Relaxed structures: NbWSe3Te

The amount of Bi in NbWSe3Te was varied, by putting it in place of one Te atom in cells of 54 and 24 atoms. In each cell the atoms and the lattice relaxed.

Bi substituting for Te in NbWSe3Te (P3m1), 11.1% Bi, relaxed in rVV10:
{"group": "R3m", "cell": {"a": 10.361, "c": 40.715}, "sites": [["Bi", "3a", 0, 0, 0.0305], ["Nb", "9b", 0.2111, 0.1056, 0.754], ["Nb", "9b", 0.2137, 0.1068, 0.0901], ["Nb", "9b", 0.215, 0.4299, 0.0892], ["Se", "3a", 0, 0, 0.1331], ["Se", "3a", 0, 0, 0.461], ["Se", "3a", 0, 0, 0.7977], ["Se", "9b", 0.2219, 0.4439, 0.6215], ["Se", "9b", 0.222, 0.111, 0.2068], ["Se", "9b", 0.222, 0.111, 0.2885], ["Se", "9b", 0.2221, 0.111, 0.5401], ["Se", "9b", 0.2221, 0.4442, 0.2884], ["Se", "9b", 0.2221, 0.4442, 0.5401], ["Se", "18c", 0.0005, 0.328, 0.7965], ["Te", "3a", 0, 0, 0.3758], ["Te", "3a", 0, 0, 0.7028], ["Te", "18c", 0.0005, 0.33, 0.0394], ["W", "3a", 0, 0, 0.2477], ["W", "3a", 0, 0, 0.5809], ["W", "3a", 0, 0, 0.9141], ["W", "18c", 0.0001, 0.333, 0.2475]]}

Bi substituting for Te in NbWSe3Te (P3m1), 25% Bi, relaxed in rVV10:
{"group": "P3m1", "cell": {"a": 6.866, "c": 13.697}, "sites": [["Bi", "1c", "2/3", "1/3", 0.9084], ["Nb", "1a", 0, 0, 0.7336], ["Nb", "3d", 0.5082, 0.0163, 0.7301], ["Se", "1a", 0, 0, 0.1356], ["Se", "1a", 0, 0, 0.3801], ["Se", "1c", "2/3", "1/3", 0.6006], ["Se", "3d", 0.0002, 0.5001, 0.3797], ["Se", "3d", 0.0009, 0.5004, 0.1364], ["Se", "3d", 0.169, 0.3381, 0.6107], ["Te", "3d", 0.1654, 0.3308, 0.8795], ["W", "1c", "2/3", "1/3", 0.258], ["W", "3d", 0.1663, 0.3326, 0.2582]]}
